Relaxed structures: ZrTiN2

One point defect at a time was put into ZrTiN2: N vacancy (site 2 of 4); Ti vacancy (site 2 of 2); Zr vacancy (site 1 of 2). The perfect cell has 32 atoms. Its lattice was held, and the atoms relaxed.

ZrTiN2 (Cmmm), relaxed in r2SCAN (VASP):
{"group": "Cmmm", "cell": {"a": 8.878, "b": 12.522, "c": 3.128}, "sites": [["N", "2a", 0, 0, 0], ["N", "2b", 0, 0.5, 0], ["N", "4i", 0, 0.2582, 0], ["N", "8q", 0.2442, 0.3698, 0.5], ["Ti", "4e", 0.25, 0.25, 0], ["Ti", "4j", 0, 0.3714, 0.5], ["Zr", "4g", 0.2425, 0.5, 0], ["Zr", "4j", 0, 0.1313, 0.5]]}

ZrTiN2 (Cmmm), relaxed in PBEsol (Quantum ESPRESSO):
{"group": "Cmmm", "cell": {"a": 8.805, "b": 12.417, "c": 3.101}, "sites": [["N", "2a", 0, 0, 0], ["N", "2b", 0, 0.5, 0], ["N", "4i", 0, 0.2589, 0], ["N", "8q", 0.2438, 0.3692, 0.5], ["Ti", "4e", 0.25, 0.25, 0], ["Ti", "4j", 0, 0.3725, 0.5], ["Zr", "4g", 0.2436, 0.5, 0], ["Zr", "4j", 0, 0.1312, 0.5]]}

A neutral N vacancy (site 2 of 4) in ZrTiN2 (Cmmm), 32-atom cell, relaxed in r2SCAN (VASP):
31
Lattice="0 0 -6.2563 -4.4388 -6.2609 0 -4.4388 6.2609 0" pbc="T T T"
Zr -2.278 -0.012 -6.255
N -4.443 3.022 -6.246
Ti -2.224 3.137 -6.245
Zr -4.475 -4.626 -4.692
N -6.608 -1.651 -4.692
N -2.269 -1.658 -4.692
Ti -4.441 -1.591 -4.692
Ti -4.337 1.594 -4.692
N -2.264 1.63 -4.692
Zr -4.444 4.62 -4.692
Ti -2.225 -3.083 -3.072
N -4.452 -3.024 -3.124
Zr -6.602 -0.012 -3.12
N -4.439 0.003 -3.123
Zr -2.278 -0.012 -3.13
N -0.013 -0.007 -3.117
N -4.443 3.022 -3.138
Ti -2.224 3.137 -3.14
Zr -4.399 -4.624 -1.564
N -6.601 -1.627 -1.564
Ti -4.448 -1.599 -1.564
N -2.275 -1.637 -1.564
N -6.602 1.632 -1.564
Ti -4.485 1.595 -1.564
N -2.258 1.634 -1.564
Zr -4.427 4.62 -1.564
Ti -2.225 -3.083 -0.057
N -4.452 -3.024 -0.004
Zr -6.602 -0.012 -0.008
N -4.439 0.003 -0.005
N -0.013 -0.007 -0.011

A neutral N vacancy (site 2 of 4) in ZrTiN2 (Cmmm), 32-atom cell, relaxed in PBEsol (Quantum ESPRESSO):
31
Lattice="0 0 -6.2026 -4.4027 -6.2087 0 -4.4027 6.2087 0" pbc="T T T"
Ti -6.608 -3.095 -6.196
N -4.412 2.987 -6.192
Zr -4.458 -4.585 -4.652
N -2.254 -1.657 -4.652
N -6.553 -1.634 -4.652
Ti -4.404 -1.568 -4.652
Ti -4.289 1.574 -4.652
N -2.249 1.623 -4.652
Zr -4.409 4.579 -4.652
Ti -6.608 -3.095 -3.108
N -4.41 -2.995 -3.1
Zr -6.554 -0.022 -3.083
N -4.405 0.005 -3.101
Zr -2.251 -0.013 -3.101
N -0.005 -0.002 -3.097
N -4.412 2.987 -3.112
Ti -2.209 -3.05 -3.035
Zr -4.368 -4.585 -1.551
N -6.543 -1.618 -1.551
Ti -4.406 -1.575 -1.551
N -2.258 -1.628 -1.551
N -6.55 1.622 -1.551
Ti -4.445 1.571 -1.551
N -2.246 1.626 -1.551
Zr -4.393 4.582 -1.551
Ti -2.209 -3.05 -0.066
N -4.41 -2.995 -0.001
Zr -6.554 -0.022 -0.018
N -4.405 0.005 0
Zr -2.251 -0.013 0
N -0.005 -0.002 -0.005

A neutral Ti vacancy (site 2 of 2) in ZrTiN2 (Cmmm), 32-atom cell, relaxed in r2SCAN (VASP):
{"group": "Amm2", "cell": {"a": 6.256, "b": 8.878, "c": 12.522}, "sites": [["N", "4c", 0.2465, 0, 0.001], ["N", "4c", 0.2481, 0, 0.2562], ["N", "4c", 0.2617, 0, 0.7477], ["N", "4c", 0.2649, 0, 0.4909], ["N", "4d", 0, 0.2442, 0.3701], ["N", "4d", 0, 0.2487, 0.1303], ["N", "4e", 0.5, 0.2434, 0.6303], ["N", "4e", 0.5, 0.2452, 0.3706], ["Ti", "2a", 0, 0, 0.3704], ["Ti", "2b", 0.5, 0, 0.3668], ["Ti", "2b", 0.5, 0, 0.6327], ["Ti", "8f", 0.2477, 0.2411, 0.7483], ["Zr", "2a", 0, 0, 0.1315], ["Zr", "2a", 0, 0, 0.8644], ["Zr", "2b", 0.5, 0, 0.1313], ["Zr", "2b", 0.5, 0, 0.8773], ["Zr", "8f", 0.2464, 0.2354, 0.5027]]}

A neutral Ti vacancy (site 2 of 2) in ZrTiN2 (Cmmm), 32-atom cell, relaxed in PBEsol (Quantum ESPRESSO):
{"group": "Amm2", "cell": {"a": 6.203, "b": 8.805, "c": 12.417}, "sites": [["N", "4c", 0.2464, 0, 0.001], ["N", "4c", 0.248, 0, 0.257], ["N", "4c", 0.2606, 0, 0.7462], ["N", "4c", 0.2638, 0, 0.4916], ["N", "4d", 0, 0.2437, 0.3695], ["N", "4d", 0, 0.2498, 0.6311], ["N", "4e", 0.5, 0.2431, 0.631], ["N", "4e", 0.5, 0.2445, 0.3699], ["Ti", "2a", 0, 0, 0.3721], ["Ti", "2b", 0.5, 0, 0.3677], ["Ti", "2b", 0.5, 0, 0.6308], ["Ti", "8f", 0.2478, 0.2416, 0.7483], ["Zr", "2a", 0, 0, 0.1316], ["Zr", "2a", 0, 0, 0.865], ["Zr", "2b", 0.5, 0, 0.131], ["Zr", "2b", 0.5, 0, 0.8765], ["Zr", "8f", 0.2467, 0.2374, 0.5025]]}

A neutral Zr vacancy (site 1 of 2) in ZrTiN2 (Cmmm), 32-atom cell, relaxed in r2SCAN (VASP):
{"group": "Amm2", "cell": {"a": 6.256, "b": 8.878, "c": 12.522}, "sites": [["N", "4c", 0.2466, 0, 0.2584], ["N", "4c", 0.2474, 0, 0.4993], ["N", "4c", 0.2552, 0, 0.7401], ["N", "4c", 0.2594, 0, 0.0072], ["N", "4d", 0, 0.2402, 0.3685], ["N", "4d", 0, 0.2441, 0.6301], ["N", "4e", 0.5, 0.2445, 0.6299], ["N", "4e", 0.5, 0.246, 0.369], ["Ti", "2a", 0, 0, 0.3721], ["Ti", "2a", 0, 0, 0.6323], ["Ti", "2b", 0.5, 0, 0.3748], ["Ti", "2b", 0.5, 0, 0.6179], ["Ti", "8f", 0.2422, 0.2347, 0.7512], ["Zr", "2a", 0, 0, 0.1292], ["Zr", "2b", 0.5, 0, 0.1375], ["Zr", "2b", 0.5, 0, 0.8705], ["Zr", "8f", 0.2466, 0.2492, 0.4967]]}

A neutral Zr vacancy (site 1 of 2) in ZrTiN2 (Cmmm), 32-atom cell, relaxed in PBEsol (Quantum ESPRESSO):
{"group": "Amm2", "cell": {"a": 6.203, "b": 8.805, "c": 12.417}, "sites": [["N", "4c", 0.2468, 0, 0.2592], ["N", "4c", 0.2475, 0, 0.4993], ["N", "4c", 0.2538, 0, 0.7404], ["N", "4c", 0.2582, 0, 0.0062], ["N", "4d", 0, 0.2413, 0.368], ["N", "4d", 0, 0.2436, 0.6306], ["N", "4e", 0.5, 0.2441, 0.6303], ["N", "4e", 0.5, 0.2454, 0.3684], ["Ti", "2a", 0, 0, 0.3732], ["Ti", "2a", 0, 0, 0.631], ["Ti", "2b", 0.5, 0, 0.3753], ["Ti", "2b", 0.5, 0, 0.618], ["Ti", "8f", 0.2428, 0.2359, 0.7511], ["Zr", "2a", 0, 0, 0.1294], ["Zr", "2b", 0.5, 0, 0.1371], ["Zr", "2b", 0.5, 0, 0.8705], ["Zr", "8f", 0.2468, 0.2495, 0.497]]}
